Cubic EuCu12Zn from first principles

The starting structure is that of BeLaCu12 (Fm-3c), with La replaced by Eu, and Be replaced by Zn.

Method
VASP relaxed the atoms and the lattice in PBE+U, with PBE PAW potentials (Cu, Zn, Eu), a 520 eV cutoff, Gaussian smearing of 0.1 eV, U = 6 eV on Eu f and 4×4×4 k-points along the computed cell's own vectors. The spins are collinear and spin–orbit coupling is left out, so no moment has an orbital part. An atom's moment is the part within a sphere round it, so the atoms' moments needn't add up to the cell's. In a test, a search of spin orders like the one below ended with antiparallel spins for three in four known antiferromagnets, and with parallel ones for seven in eight ferromagnets.

Computing times, on virtual CPUs of a shared Intel Xeon server
Method | k-points | Work | Runs | Total CPU time
PBE+U (VASP) | 4×4×4 | 1 cell of 28 atoms, relaxed | 3 | 9.6 h
A total includes any relaxation, mostly from another method's geometry, and further runs for band edges, spin states, other properties or references, whose cells and meshes can differ.

The PBE+U formation energy is against the pure elements, each relaxed by the same method, and has no fitted corrections. In a test on known compounds, such values lay typically 0.05 eV per atom from measured enthalpies, and over 0.18 in one case of ten. It doesn't show whether the crystal is stable against other compounds.

Structure
The crystal is cubic (Fm-3c). Its 28-atom cell in POSCAR format:
EuCu12Zn
1.0
0 5.8532 5.8532
5.8532 0 5.8532
5.8532 5.8532 0
Cu Zn Eu
24 2 2
Direct
0.2975 0.0635 0.7025
0.7025 0.9365 0.2975
0.0635 0.2975 0.9365
0.9365 0.7025 0.0635
0.7975 0.4365 0.2025
0.2025 0.5635 0.7975
0.4365 0.7975 0.5635
0.5635 0.2025 0.4365
0.7025 0.2975 0.0635
0.2975 0.7025 0.9365
0.9365 0.0635 0.2975
0.0635 0.9365 0.7025
0.2025 0.7975 0.4365
0.7975 0.2025 0.5635
0.5635 0.4365 0.7975
0.4365 0.5635 0.2025
0.0635 0.7025 0.2975
0.9365 0.2975 0.7025
0.2975 0.9365 0.0635
0.7025 0.0635 0.9365
0.4365 0.2025 0.7975
0.5635 0.7975 0.2025
0.7975 0.5635 0.4365
0.2025 0.4365 0.5635
0 0 0
0.5 0.5 0.5
0.75 0.75 0.75
0.25 0.25 0.25

Spin moments in μB, in the same order of atoms:
PBE+U: 0.00 0.00 0.00 0.00 0.00 0.00 0.00 0.00 0.00 0.00 0.00 0.00 0.00 0.00 0.00 0.00 0.00 0.00 0.00 0.00 0.00 0.00 0.00 0.00 0.00 0.00 6.71 6.71

Results
Property | Method and value
Net spin moment of the 28-atom cell | PBE+U gives 14.18 μB
Formation energy | PBE+U gives −0.046 eV/atom
Volume | PBE+U gives 14.32 Å³ per atom

In PBE+U the state given has parallel spins, and no gap or one of under 0.1 eV. Its spins started with sizes of 7 μB on Eu. The crystal was first relaxed from a start with parallel spins, and one other pattern of signs was then tried at that geometry. The first state is the one given. The other had antiparallel spins that cancel, and lay within 1 meV per atom of Eu of it, above or below. So small a difference leaves the true order open. The relaxation kept the symmetry of the atoms and their starting spins. Any distortions of under 0.02 Å were then averaged out.